Relaxed structures: Pd8ZnIn2

The outermost plane of In on both faces of a (110) film of Pd8ZnIn2 was replaced by Cd, Hg or Tl. The film has 33 atoms in its cell. They relaxed, at the in-plane lattice that an earlier step gave it.

A (110) film of Pd8ZnIn2, about 12 Å thick (on the ordered crystal's own axes), relaxed in PBEsol:
33
Lattice="6.1738 -0.0002 0 -1.9443 7.0056 0 0 0 24.3816" pbc="T T F"
Pd 1.698 0.151 6.727
In 1.017 4.786 7.105
Pd 3.58 5.743 7.069
Pd 4.988 3.345 7.668
Pd 2.331 2.491 7.905
Zn -0.023 1.149 8.395
Pd 3.718 0.127 8.57
Pd -0.688 5.9 9.016
In 3.192 4.573 9.401
Pd 0.592 3.556 9.719
Pd 4.359 2.256 10.115
Pd 1.817 1.28 10.37
Pd 3.609 6.94 10.776
In 1.044 5.963 11.082
Pd -1.214 4.577 11.543
Pd 2.408 3.542 11.834
Zn 0 2.362 12.191
Pd 3.765 1.182 12.548
Pd 1.214 0.147 12.839
In 3.185 5.766 13.299
Pd 0.621 4.789 13.606
Pd 4.357 3.443 14.012
Pd 1.815 2.467 14.267
Pd 5.581 1.167 14.663
In 2.982 0.151 14.98
Pd -1.257 5.829 15.366
Pd 2.456 4.596 15.812
Zn 0.023 3.574 15.987
Pd 3.843 2.233 16.477
Pd 1.185 1.379 16.713
Pd 0.65 5.986 17.313
In 3.213 6.943 17.276
Pd 4.476 4.573 17.655

A (110) film of Pd8ZnIn2, about 12 Å thick (on the ordered crystal's own axes), relaxed in r2SCAN:
33
Lattice="6.1738 -0.0002 0 -1.9443 7.0056 0 0 0 24.3816" pbc="T T F"
Pd 1.674 0.133 6.624
In 0.984 4.776 7.019
Pd 3.558 5.67 6.978
Pd 4.995 3.278 7.589
Pd 2.298 2.493 7.808
Zn -0.019 1.116 8.345
Pd 3.724 0.111 8.498
Pd -0.7 5.893 8.952
In 3.2 4.537 9.352
Pd 0.595 3.564 9.671
Pd 4.372 2.234 10.091
Pd 1.806 1.278 10.333
Pd 3.598 6.901 10.755
In 1.031 5.968 11.055
Pd -1.208 4.56 11.539
Pd 2.392 3.554 11.822
Zn 0 2.362 12.191
Pd 3.782 1.169 12.56
Pd 1.207 0.163 12.843
In 3.199 5.761 13.327
Pd 0.631 4.828 13.626
Pd 4.367 3.445 14.049
Pd 1.801 2.489 14.291
Pd 5.579 1.159 14.711
In 2.974 0.186 15.03
Pd -1.245 5.836 15.429
Pd 2.45 4.612 15.884
Zn 0.018 3.607 16.036
Pd 3.876 2.23 16.574
Pd 1.179 1.445 16.792
Pd 0.671 6.059 17.403
In 3.245 6.953 17.363
Pd 4.499 4.59 17.758

A (110) film of Pd8ZnIn2, about 12 Å thick (on the ordered crystal's own axes), with Cd for the outermost In, relaxed in PBEsol:
33
Lattice="6.1738 -0.0002 0 -1.9443 7.0056 0 0 0 23.9265" pbc="T T F"
Pd 1.733 0.175 6.524
Pd 3.629 5.832 6.844
Cd 1.055 4.77 6.854
Pd 4.964 3.373 7.456
Pd 2.361 2.46 7.729
Zn -0.013 1.174 8.166
Pd 3.733 0.105 8.371
Pd -0.671 5.898 8.792
In 3.171 4.602 9.14
Pd 0.586 3.551 9.488
Pd 4.347 2.262 9.892
Pd 1.819 1.275 10.167
Pd 3.624 6.952 10.554
In 1.046 5.955 10.863
Pd -1.223 4.579 11.298
Pd 2.406 3.553 11.598
Zn 0 2.362 11.963
Pd 3.768 1.171 12.328
Pd 1.223 0.145 12.628
In 3.184 5.774 13.063
Pd 0.605 4.777 13.373
Pd 4.355 3.449 13.76
Pd 1.827 2.461 14.035
Pd 5.588 1.173 14.438
In 3.003 0.122 14.787
Pd -1.274 5.832 15.135
Pd 2.441 4.618 15.555
Zn 0.013 3.549 15.76
Pd 3.813 2.263 16.198
Pd 1.209 1.351 16.47
Pd 0.6 5.897 17.082
Cd 3.174 6.959 17.072
Pd 4.44 4.549 17.402

A (110) film of Pd8ZnIn2, about 12 Å thick (on the ordered crystal's own axes), with Cd for the outermost In, relaxed in r2SCAN:
33
Lattice="6.1738 -0.0002 0 -1.9443 7.0056 0 0 0 23.9265" pbc="T T F"
Pd 1.715 0.16 6.421
Cd 1.023 4.754 6.754
Pd 3.612 5.763 6.753
Pd 4.973 3.3 7.378
Pd 2.33 2.46 7.639
Zn -0.008 1.135 8.116
Pd 3.74 0.085 8.304
Pd -0.681 5.89 8.73
In 3.182 4.568 9.089
Pd 0.588 3.557 9.441
Pd 4.358 2.241 9.868
Pd 1.809 1.272 10.131
Pd 3.614 6.914 10.534
In 1.035 5.96 10.835
Pd -1.216 4.564 11.294
Pd 2.39 3.565 11.586
Zn 0 2.362 11.963
Pd 3.783 1.159 12.34
Pd 1.216 0.16 12.632
In 3.194 5.769 13.091
Pd 0.616 4.815 13.392
Pd 4.364 3.451 13.796
Pd 1.816 2.483 14.059
Pd 5.585 1.166 14.485
In 2.992 0.156 14.837
Pd -1.264 5.84 15.196
Pd 2.434 4.639 15.623
Zn 0.008 3.589 15.811
Pd 3.843 2.263 16.288
Pd 1.201 1.424 16.548
Pd 0.617 5.966 17.173
Cd 3.206 6.975 17.172
Pd 4.459 4.564 17.505

A (110) film of Pd8ZnIn2, about 12 Å thick (on the ordered crystal's own axes), with Hg for the outermost In, relaxed in PBEsol:
33
Lattice="6.1738 -0.0002 0 -1.9443 7.0056 0 0 0 23.9265" pbc="T T F"
Pd 1.728 0.185 6.529
Hg 1.062 4.768 6.801
Pd 3.621 5.846 6.846
Pd 4.973 3.371 7.458
Pd 2.361 2.469 7.726
Zn -0.015 1.172 8.171
Pd 3.728 0.116 8.375
Pd -0.67 5.891 8.791
In 3.171 4.604 9.14
Pd 0.585 3.546 9.5
Pd 4.345 2.266 9.892
Pd 1.823 1.273 10.163
Pd 3.626 6.951 10.549
In 1.046 5.954 10.865
Pd -1.224 4.579 11.301
Pd 2.404 3.553 11.6
Zn 0 2.362 11.963
Pd 3.769 1.17 12.326
Pd 1.224 0.144 12.626
In 3.183 5.775 13.061
Pd 0.604 4.778 13.378
Pd 4.351 3.451 13.764
Pd 1.829 2.457 14.035
Pd 5.589 1.177 14.427
In 3.003 0.12 14.787
Pd -1.275 5.838 15.136
Pd 2.446 4.608 15.552
Zn 0.015 3.552 15.756
Pd 3.813 2.254 16.201
Pd 1.201 1.352 16.469
Pd 0.609 5.883 17.081
Hg 3.168 6.961 17.125
Pd 4.446 4.539 17.398

A (110) film of Pd8ZnIn2, about 12 Å thick (on the ordered crystal's own axes), with Hg for the outermost In, relaxed in r2SCAN:
33
Lattice="6.1738 -0.0002 0 -1.9443 7.0056 0 0 0 23.9265" pbc="T T F"
Pd 1.711 0.176 6.43
Hg 1.031 4.748 6.668
Pd 3.606 5.787 6.757
Pd 4.98 3.303 7.382
Pd 2.334 2.469 7.642
Zn -0.01 1.134 8.121
Pd 3.734 0.095 8.311
Pd -0.676 5.881 8.728
In 3.181 4.574 9.089
Pd 0.588 3.553 9.456
Pd 4.354 2.247 9.867
Pd 1.813 1.269 10.127
Pd 3.617 6.915 10.528
In 1.036 5.958 10.838
Pd -1.217 4.564 11.297
Pd 2.389 3.565 11.589
Zn 0 2.362 11.963
Pd 3.785 1.159 12.338
Pd 1.217 0.159 12.63
In 3.194 5.771 13.088
Pd 0.613 4.814 13.399
Pd 4.361 3.455 13.799
Pd 1.82 2.477 14.059
Pd 5.586 1.171 14.471
In 2.993 0.149 14.837
Pd -1.269 5.848 15.199
Pd 2.439 4.628 15.615
Zn 0.01 3.589 15.805
Pd 3.839 2.254 16.284
Pd 1.194 1.42 16.544
Pd 0.624 5.942 17.169
Hg 3.199 6.981 17.258
Pd 4.463 4.547 17.497

A (110) film of Pd8ZnIn2, about 12 Å thick (on the ordered crystal's own axes), with Tl for the outermost In, relaxed in PBEsol:
33
Lattice="6.1738 -0.0002 0 -1.9443 7.0056 0 0 0 23.9265" pbc="T T F"
Pd 1.711 0.18 6.515
Tl 1.039 4.743 6.707
Pd 3.608 5.792 6.837
Pd 4.975 3.356 7.451
Pd 2.353 2.473 7.712
Zn -0.023 1.159 8.175
Pd 3.727 0.116 8.36
Pd -0.673 5.891 8.783
In 3.179 4.596 9.162
Pd 0.589 3.549 9.5
Pd 4.349 2.265 9.887
Pd 1.818 1.272 10.15
Pd 3.616 6.946 10.548
In 1.045 5.959 10.86
Pd -1.219 4.579 11.308
Pd 2.407 3.543 11.605
Zn 0 2.362 11.963
Pd 3.767 1.18 12.322
Pd 1.219 0.144 12.618
In 3.185 5.77 13.067
Pd 0.614 4.783 13.378
Pd 4.356 3.451 13.777
Pd 1.824 2.459 14.039
Pd 5.585 1.175 14.426
In 2.994 0.128 14.764
Pd -1.272 5.839 15.144
Pd 2.447 4.607 15.566
Zn 0.023 3.565 15.752
Pd 3.821 2.25 16.215
Pd 1.199 1.367 16.475
Pd 0.621 5.937 17.09
Tl 3.191 6.986 17.22
Pd 4.463 4.543 17.411

A (110) film of Pd8ZnIn2, about 12 Å thick (on the ordered crystal's own axes), with Tl for the outermost In, relaxed in r2SCAN:
33
Lattice="6.1738 -0.0002 0 -1.9443 7.0056 0 0 0 23.9265" pbc="T T F"
Pd 1.681 0.172 6.414
Tl 0.998 4.727 6.585
Pd 3.587 5.724 6.746
Pd 4.977 3.287 7.374
Pd 2.32 2.475 7.622
Zn -0.02 1.124 8.128
Pd 3.732 0.101 8.289
Pd -0.682 5.88 8.716
In 3.185 4.564 9.112
Pd 0.59 3.555 9.456
Pd 4.359 2.245 9.862
Pd 1.807 1.269 10.113
Pd 3.605 6.908 10.527
In 1.032 5.963 10.832
Pd -1.215 4.564 11.305
Pd 2.39 3.555 11.594
Zn 0 2.362 11.963
Pd 3.784 1.168 12.332
Pd 1.214 0.16 12.621
In 3.198 5.766 13.095
Pd 0.624 4.821 13.4
Pd 4.367 3.454 13.814
Pd 1.815 2.479 14.064
Pd 5.584 1.168 14.47
In 2.988 0.159 14.814
Pd -1.263 5.849 15.21
Pd 2.441 4.623 15.637
Zn 0.02 3.6 15.798
Pd 3.854 2.248 16.305
Pd 1.197 1.437 16.552
Pd 0.643 6.005 17.181
Tl 3.231 7.002 17.341
Pd 4.493 4.552 17.513
